Relaxed structures: MgZnGeS4

In MgZnGeS4, a fraction x of the Ge atoms was replaced by Si. Every composition used one cell of 14 atoms with 2 of these sites, and the atoms and the lattice relaxed.

MgZnGeS4 (Imma), relaxed in PBEsol (our DFT code):
{"group": "Imma", "cell": {"a": 7.27, "b": 7.296, "c": 10.214}, "sites": [["Ge", "4b", 0, 0, 0.5], ["Mg", "4e", 0, 0.25, 0.1429], ["S", "8h", 0, 0.0251, 0.7297], ["S", "8i", 0.2297, 0.25, 0.5034], ["Zn", "4d", 0.25, 0.25, 0.75]]}

MgZnGeS4 (Imma), relaxed in LDA (CP2K):
{"group": "Imma", "cell": {"a": 7.212, "b": 7.249, "c": 10.165}, "sites": [["Ge", "4b", 0, 0, 0.5], ["Mg", "4e", 0, 0.25, 0.1433], ["S", "8h", 0, 0.0266, 0.7292], ["S", "8i", 0.2295, 0.25, 0.5047], ["Zn", "4d", 0.25, 0.25, 0.75]]}

Mg2Zn2SiGeS8 (C2/m), relaxed in PBEsol (our DFT code):
{"group": "C2/m", "cell": {"a": 12.495, "b": 7.207, "c": 7.19, "beta": 125.02}, "sites": [["Ge", "2b", 0, 0.5, 0], ["Mg", "4i", 0.1425, 0, 0.3945], ["S", "4i", 0.2227, 0.5, 0.7415], ["S", "4i", 0.2283, 0.5, 0.2013], ["S", "8j", 0.0025, 0.2739, 0.7425], ["Si", "2d", 0, 0.5, 0.5], ["Zn", "4e", 0.25, 0.25, 0]]}

Mg2Zn2SiGeS8 (C2/m), relaxed in LDA (CP2K):
{"group": "C2/m", "cell": {"a": 12.425, "b": 7.157, "c": 7.157, "beta": 125.04}, "sites": [["Ge", "2b", 0, 0.5, 0], ["Mg", "4i", 0.1434, 0, 0.3958], ["S", "4i", 0.2226, 0.5, 0.7433], ["S", "4i", 0.2275, 0.5, 0.1988], ["S", "8j", 0.0035, 0.274, 0.7435], ["Si", "2d", 0, 0.5, 0.5], ["Zn", "4e", 0.25, 0.25, 0]]}

MgZnSiS4 (Imma), relaxed in PBEsol (our DFT code):
{"group": "Imma", "cell": {"a": 7.069, "b": 7.154, "c": 10.262}, "sites": [["Mg", "4e", 0, 0.25, 0.6076], ["S", "8h", 0, 0.027, 0.2486], ["S", "8i", 0.2294, 0.25, 0.0294], ["Si", "4c", 0.25, 0.25, 0.25], ["Zn", "4a", 0, 0, 0]]}
